Monoclinic Ba2Ca2Hg2AsPBi2 from first principles

This crystal was built from BaCaCdAsBi (Cmc21) by replacing 50% of the As by P in an ordered pattern, then replacing Cd by Hg.

Method
We optimised the atoms and lattice with plane-wave r2SCAN in VASP, keeping the symmetry. We then ran the hybrid HSE06 (VASP) on the result. For comparison we relaxed it with PBEsol (VASP).

Computing times, on virtual CPUs of a shared Intel Xeon server
Method | k-points | One run
r2SCAN (VASP) | 5×3×5 | not given
r2SCAN (GPAW) | 5×3×5 | 11 min on 8 CPUs
PBEsol (VASP) | 5×3×5 | not given
HSE06 (VASP) | 3×2×3 | not given
r2SCAN0 (VASP) | 3×2×3 | not given
One run is the wall time to compute the 10-atom cell from scratch, at fixed geometry with those k-points, plus any analysis of its bands, orbitals and charges, which differs between methods.

Spin-orbit coupling is left out of the properties listed below, though the crystal holds Bi and Hg. The formation energy's elemental references include orthorhombic P.

Properties
Method | Band gap (eV) | Formation energy (eV/atom) | Volume per atom (Å³)
r2SCAN | 0.08 | −0.947 | 31.25
HSE06 | 0.28 | n/a | n/a
PBEsol | 0.00 | −0.830 | 30.02

The r2SCAN gap is so narrow that the bands may be crossed or inverted. r2SCAN0 typically makes a semiconductor's gap 0.7 eV too wide. The hybrid r2SCAN0 in the program VASP disagrees on the band gap, giving 1.03 eV.

Stability
At 0 K, the machine-learned potential MACE-MPA-0+D3(BJ) finds no imaginary vibration in a supercell of 80 atoms.

Structure
{"space_group": "Cm (No. 8)", "abc_angstrom": [18.842, 4.546, 7.297], "angles": [90, 90.27, 90], "sites": [["Ca", "2a", 0.982, 0, 0.1999], ["Ca", "2a", 0.0192, 0, 0.7044], ["P", "2a", 0.552, 0, 0.9874], ["As", "2a", 0.4469, 0, 0.4851], ["Hg", "2a", 0.5919, 0, 0.3466], ["Hg", "2a", 0.41, 0, 0.8591], ["Ba", "2a", 0.8151, 0, 0.5059], ["Ba", "2a", 0.1836, 0, 0.0045], ["Bi", "2a", 0.8303, 0, 0.9979], ["Bi", "2a", 0.1689, 0, 0.4961]]}